Relaxed structures: Cu2ZnSnSe4

In strained Cu2ZnSnSe4, one Cu atom in 8 (site 1 of 2) was replaced by Mn or Cd. All runs used one cell of 32 atoms, in which the atoms and the lattice normal to the strained plane relaxed.

Cu2ZnSnSe4 (I-4), under +2.4% of biaxial strain in the (001) plane, relaxed in PBEsol (GPAW):
{"group": "I-4", "cell": {"a": 5.802, "c": 10.967}, "sites": [["Cu", "2a", 0, 0, 0], ["Cu", "2c", 0, 0.5, 0.25], ["Se", "8g", 0.232, 0.7597, 0.131], ["Sn", "2b", 0, 0, 0.5], ["Zn", "2d", 0, 0.5, 0.75]]}

Mn substituting for Cu (site 1 of 2) in Cu2ZnSnSe4 (I-4), under +2.4% of biaxial strain in the (001) plane, 1 in 8, spin-polarized, relaxed in PBEsol (GPAW):
{"group": "I-4", "cell": {"a": 8.205, "c": 22.182}, "sites": [["Cu", "2b", 0, 0, 0.5], ["Cu", "2c", 0, 0.5, 0.25], ["Cu", "2d", 0, 0.5, 0.75], ["Cu", "8g", 0.2469, 0.2509, 0.3741], ["Mn", "2a", 0, 0, 0], ["Se", "8g", 0.0157, 0.2532, 0.9387], ["Se", "8g", 0.0165, 0.2449, 0.4407], ["Se", "8g", 0.0175, 0.7459, 0.1912], ["Se", "8g", 0.0184, 0.7459, 0.6912], ["Sn", "8g", 0.2455, 0.7506, 0.373], ["Zn", "4e", 0, 0, 0.2499], ["Zn", "4f", 0, 0.5, 0.0027]]}

Cd substituting for Cu (site 1 of 2) in Cu2ZnSnSe4 (I-4), under +2.4% of biaxial strain in the (001) plane, 1 in 8, relaxed in PBEsol (GPAW):
{"group": "I-4", "cell": {"a": 8.205, "c": 22.378}, "sites": [["Cd", "2a", 0, 0, 0], ["Cu", "2b", 0, 0, 0.5], ["Cu", "2c", 0, 0.5, 0.25], ["Cu", "2d", 0, 0.5, 0.75], ["Cu", "8g", 0.2418, 0.2482, 0.3725], ["Se", "8g", 0.0168, 0.7479, 0.6927], ["Se", "8g", 0.0174, 0.2642, 0.9344], ["Se", "8g", 0.0174, 0.7445, 0.1909], ["Se", "8g", 0.0175, 0.2446, 0.4409], ["Sn", "8g", 0.2426, 0.7516, 0.3724], ["Zn", "4e", 0, 0, 0.2482], ["Zn", "4f", 0, 0.5, 0.0025]]}
